Relaxed structures from a DFT study of Nb on Si's site in GeSi (F-43m)

They can include metastable forms and reference structures, such as a clean host or a free molecule. Learned potentials proposed many of the starting structures, and made any amorphous part.

A periodic cell (Ge27NbSi26, charge +1), relaxed in r2SCAN:
54
Lattice="-8.3202 0 8.3202 0 8.3202 8.3202 -8.3202 8.3202 0" pbc="T T T"
Ge -2.746 2.726 0.029
Ge -5.537 2.755 2.781
Ge -8.307 5.506 2.8
Ge -2.826 5.6 2.774
Ge -8.359 11.139 3.039
Si -4.168 4.171 4.148
Si -6.956 7.018 4.074
Si -9.753 9.65 4.241
Ge -2.773 2.807 5.545
Ge -5.542 5.6 5.491
Ge -2.817 8.307 5.499
Ge -8.286 2.728 5.575
Ge -11.071 5.514 5.568
Ge -0.017 5.558 5.565
Ge -8.303 8.29 5.586
Ge -5.519 11.065 5.58
Si -6.886 4.142 6.942
Si -4.159 6.934 6.932
Si -12.398 9.65 6.885
Si -9.678 6.88 6.957
Si -6.922 9.696 6.956
Si -9.686 12.469 6.952
Ge -2.751 5.56 8.299
Ge -11.048 8.292 8.331
Ge -5.534 8.302 8.334
Ge -13.596 11.142 8.282
Ge -8.3 11.081 8.334
Ge -5.517 13.826 8.328
Ge -8.296 16.443 8.344
Ge -8.276 5.511 8.359
Nb -7.433 1.98 9.201
Si -9.695 4.139 9.745
Si -6.903 6.922 9.734
Si -12.561 7.02 9.676
Si -9.678 9.697 9.714
Si -4.15 9.682 9.731
Si -6.919 12.468 9.717
Si -12.38 12.53 9.761
Si -9.728 15.189 9.754
Ge -14.154 8.568 10.798
Ge -8.303 8.301 11.104
Ge -11.052 11.066 11.119
Ge -13.846 13.853 11.113
Ge -11.091 16.614 11.109
Si -12.561 9.707 12.393
Si -9.705 6.933 12.478
Si -6.907 9.682 12.489
Si -9.681 12.45 12.522
Si -12.456 15.226 12.505
Si -15.202 12.527 12.576
Ge -13.851 16.614 13.87
Si -15.208 15.189 15.231
Si -9.69 9.65 15.269
Si -12.438 12.448 15.275

A periodic cell (Ge27NbSi26, charge -1, atomic moments summing to 1.3 μB), relaxed in r2SCAN:
54
Lattice="-8.3202 0 8.3202 0 8.3202 8.3202 -8.3202 8.3202 0" pbc="T T T"
Ge -8.321 5.546 2.779
Ge -11.086 8.314 2.772
Ge -5.519 8.273 2.796
Ge -0.092 2.877 2.866
Si -4.157 4.163 4.158
Si -6.915 6.93 4.157
Si -9.714 9.709 4.171
Ge -5.555 5.556 5.529
Ge -8.313 8.309 5.537
Ge -2.772 8.302 5.544
Ge -11.091 11.078 5.545
Ge -13.866 8.313 5.553
Si -6.923 4.185 6.906
Si -9.701 6.934 6.933
Si -4.157 6.926 6.934
Si -12.464 9.709 6.921
Si -6.933 9.707 6.926
Si -9.704 12.482 6.934
Ge -5.445 2.873 8.229
Ge -13.858 5.546 8.314
Ge -8.317 5.538 8.319
Ge -11.095 8.31 8.321
Ge -5.544 8.317 8.319
Ge -0.029 8.265 8.29
Ge -8.317 11.09 8.321
Ge -11.074 13.875 8.333
Si -9.732 4.188 9.709
Si -12.479 6.934 9.717
Si -6.931 6.931 9.706
Si -9.71 9.708 9.706
Si -4.153 9.709 9.707
Nb -15.261 9.825 9.698
Si -12.451 12.506 9.708
Si -6.93 12.489 9.705
Si -9.707 15.252 9.699
Ge -11.11 5.559 11.08
Ge -8.318 8.317 11.093
Ge -11.103 11.078 11.103
Ge -5.546 11.091 11.092
Ge -13.864 13.861 11.095
Si -9.702 6.926 12.479
Si -12.471 9.664 12.487
Si -6.93 9.708 12.485
Si -15.253 12.505 12.506
Si -9.701 12.468 12.481
Si -12.478 15.256 12.48
Ge -13.858 11.078 13.854
Ge -8.322 11.078 13.881
Ge -16.624 13.874 13.883
Ge -11.09 13.856 13.866
Si -9.714 9.666 15.243
Si -12.478 12.469 15.254
Si -15.261 15.252 15.252
Ge -11.078 11.079 16.634

A periodic cell (Ge27NbSi26, atomic moments summing to 0.7 μB), relaxed in r2SCAN:
54
Lattice="-8.3202 0 8.3202 0 8.3202 8.3202 -8.3202 8.3202 0" pbc="T T T"
Ge -2.808 5.551 2.748
Ge -8.313 5.532 2.785
Ge -11.08 8.309 2.778
Ge -8.379 11.202 3.064
Si -6.91 6.979 4.095
Si -4.163 4.15 4.156
Si -9.726 9.658 4.233
Ge -2.873 8.297 5.447
Ge -5.571 5.543 5.516
Ge -13.86 8.308 5.559
Ge -8.293 8.271 5.572
Ge -11.079 11.101 5.556
Ge -5.522 11.066 5.552
Si -6.91 4.1 6.947
Si -4.175 6.917 6.915
Si -12.399 9.655 6.908
Si -6.926 9.701 6.939
Si -9.675 6.876 6.959
Si -9.684 12.489 6.952
Ge -2.725 5.6 8.321
Ge -11.06 8.269 8.343
Ge -5.54 8.302 8.319
Ge -0.041 8.268 8.275
Ge -2.748 11.03 8.306
Ge -8.305 11.084 8.331
Ge -13.556 11.199 8.268
Ge -5.535 13.851 8.322
Ge -8.283 5.484 8.357
Nb -15.528 10.2 9.423
Si -9.701 4.108 9.727
Si -6.921 6.924 9.715
Si -12.541 6.979 9.72
Si -9.694 9.699 9.711
Si -4.151 9.689 9.711
Si -6.922 12.476 9.717
Si -9.679 15.261 9.719
Si -12.366 12.569 9.76
Ge -14.066 8.477 10.88
Ge -8.316 8.301 11.099
Ge -11.081 11.064 11.116
Ge -5.542 11.069 11.096
Ge -13.85 13.878 11.11
Si -12.578 9.669 12.377
Si -9.723 6.919 12.465
Si -6.926 9.689 12.488
Si -9.681 12.451 12.499
Si -12.452 15.248 12.506
Si -15.206 12.562 12.585
Ge -8.316 5.597 13.909
Ge -8.332 11.027 13.894
Ge -11.075 13.828 13.882
Si -9.771 9.591 15.19
Si -12.461 12.452 15.274
Si -15.242 15.259 15.276

A periodic cell (Ge27NbSi26, charge +1), relaxed in r2SCAN:
54
Lattice="-8.3202 0 8.3202 0 8.3202 8.3202 -8.3202 8.3202 0" pbc="T T T"
Ge -2.75 2.774 0.025
Ge -5.532 2.767 2.787
Ge -2.735 5.542 2.837
Ge -8.306 5.573 2.793
Ge -11.085 8.323 2.8
Si -9.665 9.718 4.138
Si -4.194 4.191 4.178
Si -6.914 6.974 4.156
Ge -2.708 2.862 5.506
Ge -11.062 5.517 5.548
Ge -0.039 5.529 5.516
Ge -5.547 11.082 5.538
Ge -8.312 2.788 5.591
Ge -5.551 5.579 5.581
Ge -8.311 8.328 5.554
Ge -2.774 8.356 5.583
Si -9.671 6.903 6.92
Si -12.385 9.708 6.887
Si -6.917 9.706 6.942
Si -6.916 4.162 6.976
Si -4.144 6.952 6.952
Si -9.691 12.505 6.992
Ge -8.312 5.549 8.349
Ge -11 8.307 8.31
Ge -5.536 8.326 8.341
Ge -8.3 11.085 8.334
Ge -5.524 13.759 8.317
Ge -11.086 13.898 8.35
Nb -13.957 8.452 8.425
Ge -16.556 8.494 8.517
Ge -13.975 11.063 8.468
Si -9.689 4.161 9.735
Si -12.429 6.86 9.685
Si -6.92 6.942 9.724
Si -9.696 9.737 9.737
Si -4.141 9.71 9.721
Si -12.482 12.481 9.721
Si -6.939 12.475 9.741
Si -9.677 15.296 9.73
Ge -14.016 8.477 11.026
Ge -16.565 11.06 11.008
Ge -8.298 8.338 11.105
Ge -11.099 11.105 11.116
Ge -13.866 13.863 11.11
Si -9.705 6.995 12.504
Si -12.49 9.692 12.462
Si -6.935 9.74 12.507
Si -15.258 12.461 12.466
Si -9.671 12.472 12.479
Si -12.444 15.217 12.482
Ge -5.507 8.304 13.809
Si -12.441 12.435 15.231
Si -15.225 15.172 15.237
Si -9.666 9.702 15.302

A periodic cell (Ge64NbSi63, charge +1), relaxed in r2SCAN:
128
Lattice="-11.0936 0 11.0936 0 11.0936 11.0936 -11.0936 11.0936 0" pbc="T T T"
Ge -2.77 2.76 0.014
Ge -5.542 5.541 0.003
Ge -2.781 5.553 2.786
Ge -11.114 13.886 3.014
Si -6.954 6.966 4.137
Si -9.721 9.809 4.058
Si -4.179 4.166 4.161
Si -12.551 12.45 4.236
Ge -5.566 5.579 5.528
Ge -13.867 8.318 5.549
Ge -8.35 8.38 5.485
Ge -2.811 2.793 5.572
Ge -11.091 5.541 5.551
Ge -0.021 5.582 5.569
Ge -11.096 11.083 5.558
Si -6.932 4.166 6.914
Si -4.172 6.946 6.921
Si -9.71 6.955 6.91
Si -12.483 9.697 6.942
Si -6.956 9.728 6.898
Si -15.255 12.47 6.932
Si -9.715 12.489 6.931
Si -12.486 15.259 6.938
Ge -11.079 2.76 8.322
Ge -5.521 2.793 8.283
Ge -13.864 5.542 8.323
Ge -8.307 5.554 8.311
Ge -2.785 5.558 8.308
Ge -16.637 8.318 8.32
Ge -11.09 8.316 8.326
Ge -5.567 8.34 8.287
Ge -0.021 8.294 8.28
Ge -13.866 11.095 8.321
Ge -8.327 11.101 8.312
Ge -2.783 11.08 8.311
Ge -11.099 13.872 8.32
Ge -5.542 13.864 8.325
Ge -8.32 16.64 8.323
Si -17.952 12.45 9.637
Si -9.693 4.133 9.733
Si -12.477 6.925 9.709
Si -6.933 6.951 9.697
Si -15.244 9.696 9.704
Si -9.708 9.714 9.704
Si -4.18 9.706 9.698
Si -12.482 12.483 9.704
Si -6.941 12.484 9.703
Si -15.249 15.259 9.7
Si -9.71 15.255 9.704
Si -12.486 18.022 9.7
Ge -11.081 5.546 11.107
Ge -5.524 5.582 11.072
Ge -13.86 8.316 11.097
Ge -8.321 8.329 11.088
Ge -2.813 8.294 11.072
Ge -16.628 11.084 11.09
Ge -11.095 11.098 11.091
Ge -5.557 11.097 11.088
Ge -19.174 13.89 11.069
Ge -13.867 13.872 11.088
Ge -8.325 13.87 11.092
Ge -11.099 16.64 11.087
Ge -11.12 21.945 11.066
Nb -10.231 1.908 11.958
Si -12.452 4.133 12.493
Si -9.701 6.946 12.484
Si -15.274 6.955 12.476
Si -12.482 9.714 12.478
Si -6.936 9.71 12.48
Si -18.128 9.809 12.465
Si -15.255 12.489 12.471
Si -9.709 12.483 12.477
Si -4.173 12.475 12.483
Si -17.952 15.323 12.509
Si -12.482 15.255 12.476
Si -6.94 15.257 12.477
Si -15.255 18.026 12.489
Si -9.716 18.028 12.469
Si -12.551 20.724 12.508
Ge -19.678 11.364 13.601
Ge -16.7 8.38 13.836
Ge -8.318 5.565 13.868
Ge -11.098 8.33 13.865
Ge -5.55 8.324 13.865
Ge -13.874 11.101 13.86
Ge -8.322 11.098 13.864
Ge -2.79 11.093 13.867
Ge -16.628 13.871 13.877
Ge -11.095 13.871 13.862
Ge -5.556 13.872 13.864
Ge -13.864 16.641 13.867
Ge -8.328 16.648 13.859
Ge -11.095 19.404 13.875
Si -15.288 9.728 15.231
Si -18.126 12.497 15.153
Si -12.483 12.484 15.245
Si -9.709 15.257 15.246
Si -12.489 6.952 15.253
Si -9.706 9.71 15.25
Si -6.936 12.48 15.25
Si -20.77 15.324 15.328
Si -15.244 15.258 15.263
Si -18.02 18.033 15.26
Si -12.481 18.02 15.263
Si -15.259 20.794 15.259
Ge -13.899 8.34 16.62
Ge -8.321 8.325 16.637
Ge -16.7 11.123 16.58
Ge -11.099 11.097 16.629
Ge -5.55 11.095 16.636
Ge -13.862 13.865 16.644
Ge -8.322 13.872 16.631
Ge -16.637 16.641 16.643
Ge -19.403 13.871 16.651
Si -12.488 9.707 18.006
Si -15.275 12.483 18.004
Si -9.702 12.475 18.012
Si -12.476 15.249 18.035
Si -18.017 15.258 18.036
Si -20.79 18.027 18.024
Si -15.249 18.024 18.03
Si -18.02 20.795 18.021
Ge -8.319 11.093 19.396
Si -20.771 20.725 20.728
Si -12.455 12.466 20.824
Si -15.244 15.249 20.804
Si -18.016 18.02 20.798
Ge -19.404 19.405 22.184

A periodic cell (Ge64NbSi63, charge -1, atomic moments summing to 1.3 μB), relaxed in r2SCAN:
128
Lattice="-11.0936 0 11.0936 0 11.0936 11.0936 -11.0936 11.0936 0" pbc="T T T"
Ge -8.323 8.327 0.005
Ge -5.545 2.776 2.775
Ge -0.07 2.845 2.845
Ge -8.317 5.552 2.777
Ge -11.089 8.326 2.77
Ge -8.257 11.03 2.837
Ge -13.858 11.097 2.772
Si -4.154 4.162 4.159
Si -6.927 6.936 4.166
Si -9.695 9.69 4.177
Si -12.5 12.496 4.18
Ge -8.319 2.776 5.549
Ge -5.544 5.542 5.549
Ge -13.865 8.321 5.545
Ge -2.771 8.318 5.545
Ge -11.091 11.098 5.539
Ge -8.327 8.309 5.559
Ge -13.883 13.86 5.564
Si -6.933 4.163 6.939
Si -9.711 6.936 6.931
Si -4.159 6.933 6.934
Si -12.475 9.712 6.928
Si -6.926 9.703 6.928
Si -15.253 12.472 6.934
Si -9.707 12.481 6.932
Si -12.482 15.257 6.928
Ge -11.09 2.774 8.327
Ge -13.867 5.545 8.321
Ge -2.773 5.545 8.321
Ge -8.331 5.563 8.306
Ge -16.642 8.32 8.323
Ge -11.096 8.323 8.321
Ge -5.548 8.317 8.323
Ge -19.416 11.098 8.329
Ge -13.863 11.09 8.323
Ge -8.316 11.091 8.313
Ge -16.624 13.86 8.303
Ge -11.097 13.87 8.317
Ge -5.547 13.868 8.321
Ge -8.316 16.639 8.322
Si -9.694 4.179 9.69
Si -12.477 6.931 9.709
Si -6.933 6.927 9.707
Si -15.258 9.711 9.711
Si -9.703 9.707 9.705
Si -4.155 9.705 9.702
Si -18.006 12.496 9.687
Si -12.479 12.482 9.708
Si -6.932 12.476 9.706
Si -15.259 15.257 9.705
Si -9.708 15.253 9.707
Si -12.485 18.034 9.702
Ge -8.25 2.843 11.025
Ge -0.064 11.028 11.029
Ge -13.86 2.774 11.096
Ge -11.093 5.542 11.095
Ge -13.866 8.322 11.091
Ge -8.319 8.317 11.093
Ge -16.646 11.099 11.095
Ge -11.094 11.091 11.094
Ge -5.541 11.092 11.092
Ge -13.87 13.871 11.091
Ge -8.317 13.868 11.093
Ge -11.1 16.643 11.087
Ge -16.626 16.656 11.104
Ge -13.879 19.404 11.102
Si -12.498 4.179 12.493
Si -15.256 6.936 12.476
Si -9.706 6.929 12.481
Si -18.009 9.692 12.492
Si -12.483 9.707 12.484
Si -6.932 9.707 12.478
Nb -20.803 12.485 12.481
Si -15.253 12.482 12.479
Si -9.707 12.481 12.48
Si -4.157 12.481 12.481
Si -18.008 15.272 12.467
Si -12.479 15.253 12.479
Si -6.933 15.256 12.482
Si -15.25 18.029 12.485
Si -9.709 18.024 12.478
Si -12.495 20.783 12.469
Ge -13.882 5.563 13.856
Ge -16.629 8.309 13.86
Ge -11.095 8.318 13.867
Ge -5.547 8.323 13.87
Ge -13.874 11.091 13.871
Ge -8.32 11.093 13.867
Ge -16.645 13.868 13.864
Ge -11.094 13.867 13.87
Ge -19.413 16.634 13.867
Ge -13.865 16.639 13.871
Si -12.474 18.031 15.248
Si -15.247 20.805 15.249
Si -12.48 6.928 15.254
Si -15.26 9.703 15.26
Si -9.71 9.707 15.255
Si -18.013 12.473 15.266
Si -12.481 12.476 15.255
Si -6.933 12.481 15.254
Si -15.256 15.249 15.251
Si -20.813 15.273 15.272
Si -9.704 15.256 15.254
Si -18.03 18.025 15.251
Ge -8.317 8.323 16.641
Ge -16.632 11.106 16.649
Ge -11.096 11.092 16.646
Ge -19.417 13.867 16.635
Ge -13.866 13.868 16.64
Ge -16.642 16.639 16.64
Ge -11.097 16.64 16.64
Ge -16.642 22.182 16.639
Ge -22.177 16.656 16.655
Si -12.485 9.705 18.032
Si -15.254 12.482 18.026
Si -9.706 12.481 18.029
Si -18.03 15.249 18.025
Si -12.476 15.249 18.03
Si -20.795 18.029 18.03
Si -15.254 18.027 18.027
Si -18.032 20.805 18.034
Ge -13.878 11.106 19.403
Ge -22.178 19.404 19.401
Si -12.495 12.471 20.785
Si -15.25 15.248 20.804
Si -18.033 18.032 20.806
Si -20.811 20.783 20.785
Ge -16.641 16.64 22.183

A periodic cell (Ge64NbSi63, atomic moments summing to 0.7 μB), relaxed in r2SCAN:
128
Lattice="-11.0936 0 11.0936 0 11.0936 11.0936 -11.0936 11.0936 0" pbc="T T T"
Ge -0.112 2.86 2.842
Ge -2.811 5.572 2.768
Ge -8.259 11.042 2.822
Si -6.946 6.943 4.147
Si -4.182 4.168 4.152
Si -9.725 9.702 4.16
Si -12.525 12.488 4.178
Ge -5.565 5.557 5.539
Ge -8.332 8.323 5.543
Ge -2.782 8.324 5.54
Ge -11.108 11.104 5.537
Ge -2.806 2.783 5.551
Si -6.943 4.163 6.926
Si -9.721 6.941 6.923
Si -4.171 6.937 6.924
Si -12.489 9.712 6.923
Si -6.942 9.716 6.921
Si -15.26 12.48 6.922
Si -9.718 12.487 6.922
Si -12.49 15.254 6.923
Ge -5.532 2.78 8.293
Ge -8.33 5.563 8.302
Ge -2.78 5.553 8.309
Ge -11.102 8.328 8.312
Ge -5.563 8.323 8.307
Ge -13.874 11.098 8.311
Ge -8.331 11.1 8.309
Ge -2.806 11.096 8.296
Ge -11.103 13.871 8.312
Si -9.721 4.18 9.686
Si -12.486 6.937 9.698
Si -6.94 6.935 9.701
Si -15.259 9.71 9.697
Si -9.714 9.712 9.699
Si -4.179 9.709 9.695
Si -17.999 12.487 9.668
Si -12.487 12.484 9.698
Si -6.945 12.486 9.696
Si -15.255 15.257 9.697
Si -9.715 15.26 9.695
Si -12.489 18.034 9.697
Ge -8.229 2.851 11.008
Ge -0.088 11.029 11.017
Ge -11.106 5.552 11.093
Ge -5.53 5.568 11.086
Ge -13.873 8.325 11.085
Ge -8.327 8.324 11.085
Ge -2.799 8.316 11.081
Ge -16.643 11.098 11.082
Ge -11.1 11.099 11.086
Ge -5.562 11.099 11.084
Ge -13.87 13.872 11.085
Ge -8.33 13.874 11.084
Ge -2.793 13.87 11.083
Ge -11.104 16.646 11.082
Si -12.532 4.195 12.472
Si -15.269 6.944 12.465
Si -9.714 6.939 12.472
Si -18.014 9.694 12.469
Si -12.487 9.711 12.471
Si -6.945 9.712 12.473
Nb -20.823 12.514 12.465
Si -15.259 12.486 12.469
Si -9.715 12.488 12.472
Si -4.178 12.486 12.472
Si -17.998 15.284 12.469
Si -12.487 15.26 12.472
Si -6.944 15.261 12.47
Si -15.257 18.037 12.477
Si -9.716 18.031 12.468
Si -12.516 20.782 12.469
Ge -8.327 5.549 13.852
Ge -16.637 8.321 13.858
Ge -11.102 8.324 13.859
Ge -5.557 8.327 13.859
Ge -13.874 11.1 13.856
Ge -8.332 11.099 13.86
Ge -2.787 11.101 13.855
Ge -16.636 13.877 13.86
Ge -11.102 13.873 13.86
Ge -5.564 13.872 13.86
Ge -13.873 16.646 13.86
Ge -8.332 16.646 13.858
Ge -11.106 19.416 13.853
Si -12.491 6.938 15.244
Si -15.258 9.714 15.246
Si -9.716 9.711 15.246
Si -12.488 12.485 15.246
Si -6.944 12.481 15.248
Si -9.715 15.258 15.246
Si -18.039 18.032 15.242
Si -12.487 18.031 15.246
Si -15.26 20.804 15.243
Si -18.007 12.488 15.262
Si -20.807 15.273 15.257
Si -15.256 15.262 15.251
Ge -11.104 5.558 16.639
Ge -8.328 8.326 16.633
Ge -16.634 11.101 16.642
Ge -11.101 11.1 16.633
Ge -5.553 11.095 16.631
Ge -19.422 13.869 16.628
Ge -13.87 13.875 16.635
Ge -8.328 13.871 16.633
Ge -16.651 16.648 16.631
Ge -11.103 16.644 16.632
Ge -13.875 19.417 16.631
Si -12.492 9.716 18.017
Si -15.264 12.493 18.016
Si -9.713 12.484 18.02
Si -18.038 15.259 18.013
Si -12.485 15.258 18.024
Si -20.809 18.033 18.016
Si -15.261 18.031 18.019
Si -18.035 20.805 18.019
Ge -11.104 8.32 19.394
Ge -8.325 11.102 19.406
Ge -16.654 13.874 19.402
Ge -11.102 13.866 19.408
Ge -19.422 16.647 19.401
Ge -13.876 16.644 19.407
Ge -16.649 19.417 19.406
Si -12.521 12.481 20.766
Si -15.267 15.257 20.79
Si -18.038 18.032 20.791
Si -20.807 20.792 20.775
Ge -16.651 16.646 22.176
Ge -19.422 19.419 22.178

A periodic cell (Ge27NbSi26, charge +1), relaxed in r2SCAN:
54
Lattice="-8.3202 0 8.3202 0 8.3202 8.3202 -8.3202 8.3202 0" pbc="T T T"
Nb -7.503 9.191 1.943
Ge -8.279 5.548 2.75
Ge -2.784 5.542 2.8
Si -6.894 6.943 4.141
Si -4.157 4.136 4.173
Si -9.699 9.701 4.167
Ge -8.285 2.78 5.519
Ge -11.056 5.545 5.519
Ge -13.829 8.312 5.518
Ge -8.277 8.317 5.538
Ge -2.768 8.289 5.539
Ge -5.539 5.497 5.581
Ge -11.144 11.065 5.61
Ge -8.341 13.854 5.561
Si -9.671 6.926 6.911
Si -4.148 6.917 6.931
Si -6.901 9.71 6.929
Si -9.711 12.457 6.947
Si -6.907 4.063 7.011
Si -12.561 9.683 7.027
Ge -8.287 5.54 8.3
Ge -11.055 8.309 8.291
Ge -5.525 8.306 8.311
Ge -8.298 11.079 8.313
Ge -11.116 13.823 8.327
Ge -14.086 10.825 8.561
Si -9.754 4.227 9.661
Si -12.406 6.89 9.658
Si -6.914 6.929 9.698
Si -9.686 9.699 9.696
Si -4.141 9.711 9.684
Si -12.545 12.389 9.697
Si -6.903 12.474 9.688
Si -9.667 15.271 9.691
Ge -13.641 8.329 11.07
Ge -8.298 8.311 11.078
Ge -2.752 8.322 11.066
Ge -11.056 11.104 11.072
Ge -5.526 11.08 11.081
Ge -13.838 13.863 11.076
Ge -8.404 3.011 11.176
Si -9.687 6.936 12.469
Si -12.393 9.736 12.502
Si -6.912 9.698 12.464
Si -15.203 12.538 12.53
Si -9.67 12.486 12.457
Si -12.447 15.248 12.457
Ge -13.838 11.083 13.859
Si -9.728 9.733 15.166
Si -12.448 12.488 15.225
Si -15.194 15.201 15.18
Ge -8.302 8.314 16.403
Ge -11.077 11.086 16.615
Ge -13.84 13.85 16.622

A periodic cell (Ge27NbSi26, atomic moments summing to 0.7 μB), relaxed in r2SCAN:
54
Lattice="-8.3202 0 8.3202 0 8.3202 8.3202 -8.3202 8.3202 0" pbc="T T T"
Ge -0.105 2.893 2.875
Si -4.143 4.165 4.117
Si -6.923 6.93 4.107
Si -9.708 9.682 4.143
Ge -8.284 2.756 5.53
Ge -2.753 2.769 5.503
Ge -5.527 5.576 5.477
Ge -8.294 8.305 5.509
Si -6.901 4.205 6.863
Si -9.682 6.922 6.894
Si -4.139 6.931 6.897
Si -12.434 9.682 6.869
Si -6.914 9.699 6.896
Si -9.679 12.471 6.899
Ge -5.381 2.884 8.161
Ge -11.052 2.754 8.297
Ge -8.292 5.546 8.29
Ge -2.741 5.548 8.278
Ge -11.069 8.301 8.282
Ge -5.518 8.317 8.284
Ge -8.295 11.081 8.286
Ge -8.3 16.492 8.29
Nb -15.313 9.915 9.594
Si -9.724 4.209 9.679
Si -12.476 6.933 9.656
Si -6.909 6.941 9.671
Si -9.689 9.7 9.665
Si -4.131 9.702 9.677
Si -12.423 12.512 9.683
Si -6.908 12.468 9.671
Si -9.703 15.206 9.691
Ge -13.907 8.283 10.994
Ge -5.533 5.542 11.055
Ge -11.107 5.582 11.055
Ge -8.3 8.317 11.058
Ge -11.078 11.072 11.057
Ge -5.524 11.08 11.061
Ge -8.304 13.827 11.072
Ge -11.074 16.619 11.055
Si -9.687 6.936 12.444
Si -12.484 9.679 12.419
Si -12.455 15.237 12.447
Si -6.908 9.698 12.45
Si -9.689 12.449 12.458
Si -15.226 12.511 12.483
Ge -8.303 5.554 13.841
Ge -11.078 8.309 13.827
Ge -13.847 11.073 13.825
Ge -11.07 13.842 13.835
Ge -13.847 16.619 13.828
Si -9.665 9.673 15.237
Si -12.446 12.446 15.216
Si -15.216 15.212 15.203
Ge -13.831 13.831 16.596

A periodic cell (Ge27NbSi26, atomic moments summing to 0.7 μB), relaxed in r2SCAN:
54
Lattice="-8.3202 0 8.3202 0 8.3202 8.3202 -8.3202 8.3202 0" pbc="T T T"
Ge -2.72 2.749 0.041
Ge -5.496 5.498 0.003
Ge -5.515 2.753 2.792
Ge -8.285 5.496 2.81
Ge -11.053 8.29 2.78
Ge -0.069 2.873 2.893
Si -6.91 6.943 4.146
Si -4.143 4.164 4.17
Si -9.682 9.678 4.176
Ge -5.523 5.571 5.537
Ge -11.05 11.086 5.526
Ge -8.26 2.736 5.598
Ge -11.052 5.511 5.569
Ge -13.83 8.282 5.551
Ge -8.284 8.298 5.562
Ge -2.75 8.301 5.555
Ge -5.51 11.063 5.554
Si -6.883 4.179 6.95
Si -9.664 6.908 6.948
Si -12.392 9.662 6.888
Si -6.901 9.693 6.947
Si -9.666 12.457 6.942
Si -4.126 6.923 6.953
Ge -13.608 11.192 8.208
Ge -11.049 8.292 8.332
Ge -5.509 8.308 8.336
Ge -8.285 11.072 8.335
Ge -11.039 13.86 8.324
Ge -8.288 16.426 8.31
Ge -8.282 5.538 8.358
Nb -15.37 9.949 9.488
Si -9.727 4.215 9.749
Si -6.889 6.929 9.731
Si -12.493 6.955 9.7
Si -9.671 9.69 9.72
Si -4.123 9.69 9.732
Si -12.382 12.509 9.745
Si -6.898 12.459 9.72
Si -9.686 15.185 9.744
Ge -13.954 8.347 10.993
Ge -11.128 5.595 11.103
Ge -8.285 8.303 11.114
Ge -11.049 11.062 11.121
Ge -13.828 13.85 11.106
Si -9.681 6.924 12.492
Si -12.479 9.67 12.458
Si -6.891 9.686 12.503
Si -9.662 12.436 12.525
Si -15.207 12.489 12.518
Si -12.43 15.227 12.494
Ge -16.614 13.845 13.866
Si -15.199 15.172 15.223
Si -9.654 9.66 15.302
Si -12.43 12.434 15.267
